Computed properties of ZrTi2MoZn2 (Cmmm)

ZrTi2MoZn2 was derived from Ti3MoGa2 (Cmmm) by replacing Ga by Zn, then replacing 33.3% of the Ti by Zr in an ordered pattern.

How was it computed?
The DFT code relaxed the cell in r2SCAN, with the DFT code's soft PAW datasets, plane waves to 500 eV, Gaussian smearing of 0.1 eV. A copy was also relaxed with the hybrid HSE06 and PBEsol.

Computing times, on virtual CPUs of a shared AMD EPYC server
Method | k-points | One run
r2SCAN | 9×9×12 | 97 s on 1 CPU
PBEsol | 9×9×12 | 69 s on 1 CPU
r2SCAN+SOC | 9×9×12 | 2.7 min on 2 CPUs
HSE06 | 7×7×10 | 2.5 min on 6 CPUs
One run is the wall time to compute the 6-atom cell from scratch, at fixed geometry with those k-points, plus any analysis of its bands, orbitals and charges, which differs between methods.

HSE06 tends to make a metal's bands too wide and its moments too large, so a GGA is often nearer to measurement. The density of states is a broadened average over interpolated bands, and can be 20% or more from the value at the Fermi level itself.

Where are the atoms?
The crystal is orthorhombic (Cmmm). Its primitive cell in extended XYZ format, in Å:
6
Lattice="2.2532 -6.6897 0 2.2532 6.6897 0 0 0 3.2973" pbc="T T T"
Zr 0 0 0
Ti 2.253 -2.145 0
Ti 2.253 2.145 0
Zn 2.253 -4.346 1.649
Zn 2.253 4.346 1.649
Mo 2.253 0 1.649

What does the calculation predict?
Formation energy (eV/atom): r2SCAN gives −0.181, HSE06 gives −0.139, PBEsol gives −0.176
Volume per atom (Å³): r2SCAN gives 16.57, HSE06 gives 16.68, PBEsol gives 16.14
Bulk modulus (GPa): r2SCAN gives 127, HSE06 gives 123, PBEsol gives 131
Density of states within 0.4 eV of E_F (states/eV per atom): r2SCAN gives 0.80, HSE06 gives 0.65, PBEsol gives 0.82
Shear modulus (GPa): r2SCAN gives 45, HSE06 gives 51, PBEsol gives 41

It has no band gap in r2SCAN. It has none in HSE06 either. The machine-learned potential SevenNet-0 disagrees on the shear modulus, giving 13 GPa.

What is known of its stability?
At 0 K, PBEsol finds no imaginary vibration at the zone centre. Its r2SCAN energy of mixing from Ti3MoZn2 and Zr3MoZn2 in the Cmmm structure is +47 meV/atom.